Crystal record: MnNi2InN (P4/mmm)

MnNi2InN was modelled from MnCo2InN (P4/mmm) by replacing Co by Ni.

Method
Structure relaxed by PBEsol in the program Quantum ESPRESSO. Also run on that structure: the hybrid HSE06 (VASP). Relaxed separately: the machine-learned potential MACE-MPA-0 and r2SCAN (VASP).

Computing times, on virtual CPUs of a shared Intel Xeon server
Method | k-points | One run
PBEsol (Quantum ESPRESSO) | 10×10×10 | 3.8 min on 8 CPUs
r2SCAN (VASP) | 10×10×10 | not given
MS-B86bl (VASP) | 10×10×10 | not given
HSE06 (VASP) | 8×8×8 | not given
MACE-MPA-0 | n/a | under 1 s on 1 CPU
PBEsol+DMFT (w2dynamics) | 14×14×14 | not given
One run is the wall time to compute the 5-atom cell from scratch, at fixed geometry with those k-points, plus any analysis of its bands, orbitals and charges, which differs between methods. HSE06 (VASP) takes its exact exchange from every second k-point along each axis. DMFT's k-points and times are for primitive cells, which can have fewer atoms, and one run covers its bands and all the iterations of its loop.

The formation energy's elemental references include antiferromagnetic fcc Mn. HSE06 tends to make a metal's bands too wide and its moments too large, so a GGA is often nearer to measurement. The density of states is a broadened average over interpolated bands, and can be 20% or more from the value at the Fermi level itself. The spins were started parallel, and another order may lie lower.

Properties
Property | Method and value
Formation energy (eV/atom) | PBEsol gives −0.206, MACE-MPA-0 gives −0.157
Spin moment per atom (μB) | PBEsol gives 0.40, HSE06 gives 0.66, r2SCAN gives 0.63
Volume per atom (Å³) | PBEsol gives 11.37, MACE-MPA-0 gives 12.21
Bulk modulus (GPa) | MACE-MPA-0 gives 148
Density of states at E_F (states/eV per atom) | PBEsol gives 0.74, HSE06 gives 0.21, r2SCAN gives 0.42

It has no band gap in PBEsol, and the states at the Fermi level are mainly Mn d and Ni d. It has none in HSE06 either. Dynamical mean-field theory (PBEsol+DMFT in w2dynamics; U = 6.8 eV and J = 0.76 eV on Mn d; U = 8.9 eV and J = 0.93 eV on Ni d; a static U of 6 eV on N p) describes the paramagnet at 600 K. Such results depend on U and J, and some true Mott insulators stay metals. The paramagnet is a bad metal, in which d electrons of Mn scatter too strongly to form quasiparticles, so it has no mass enhancement. It has unscreened d moments of up to 2.7 μB.

Stability
At 0 K, MACE-MPA-0 finds no imaginary vibration in a supercell of 40 atoms.

Structure
data_MnNi2InN
_symmetry_space_group_name_H-M 'P4/mmm'
_symmetry_Int_Tables_number 123
_cell_length_a 3.875
_cell_length_b 3.875
_cell_length_c 3.787
_cell_angle_alpha 90
_cell_angle_beta 90
_cell_angle_gamma 90
loop_
_atom_site_label
_atom_site_fract_x
_atom_site_fract_y
_atom_site_fract_z
N1 0 0 0.5
Mn1 0 0 0
Ni1 0 0.5 0.5
In1 0.5 0.5 0